Relaxed structures: Cd4ZnSe5

In Cd4ZnSe5, every Cd atom was replaced by Mg or Hg. Each began in the structure of Cd4ZnSe5, and the atoms and the lattice relaxed within its symmetry.

Cd4ZnSe5 (R-3m), unstable to distortion according to a learned potential, relaxed in PBEsol (VASP):
{"group": "R-3m", "cell": {"a": 3.927, "c": 48.416}, "sites": [["Cd", "6c", 0, 0, 0.2008], ["Cd", "6c", 0, 0, 0.3977], ["Se", "3b", 0, 0, 0.5], ["Se", "6c", 0, 0, 0.0985], ["Se", "6c", 0, 0, 0.3037], ["Zn", "3a", 0, 0, 0]]}

Mg4ZnSe5 (R-3m), relaxed in PBEsol (VASP):
{"group": "R-3m", "cell": {"a": 3.829, "c": 46.891}, "sites": [["Mg", "6c", 0, 0, 0.2003], ["Mg", "6c", 0, 0, 0.3991], ["Se", "3b", 0, 0, 0.5], ["Se", "6c", 0, 0, 0.0994], ["Se", "6c", 0, 0, 0.3018], ["Zn", "3a", 0, 0, 0]]}

Hg4ZnSe5 (R-3m), unstable to distortion according to a learned potential, relaxed in PBEsol (VASP):
{"group": "R-3m", "cell": {"a": 3.951, "c": 48.805}, "sites": [["Hg", "6c", 0, 0, 0.2009], ["Hg", "6c", 0, 0, 0.3974], ["Se", "3b", 0, 0, 0.5], ["Se", "6c", 0, 0, 0.0982], ["Se", "6c", 0, 0, 0.3048], ["Zn", "3a", 0, 0, 0]]}

Mg4ZnSe5 (R-3m), held on the lattice of Cd4ZnSe5, relaxed in r2SCAN (VASP):
{"group": "R-3m", "cell": {"a": 3.966, "c": 48.846}, "sites": [["Mg", "6c", 0, 0, 0.2003], ["Mg", "6c", 0, 0, 0.3992], ["Se", "3b", 0, 0, 0.5], ["Se", "6c", 0, 0, 0.0994], ["Se", "6c", 0, 0, 0.3016], ["Zn", "3a", 0, 0, 0]]}

Mg4ZnSe5 (R-3m), held on the lattice of Cd4ZnSe5, relaxed in PBEsol (VASP):
{"group": "R-3m", "cell": {"a": 3.927, "c": 48.416}, "sites": [["Mg", "6c", 0, 0, 0.2003], ["Mg", "6c", 0, 0, 0.399], ["Se", "3b", 0, 0, 0.5], ["Se", "6c", 0, 0, 0.0993], ["Se", "6c", 0, 0, 0.302], ["Zn", "3a", 0, 0, 0]]}
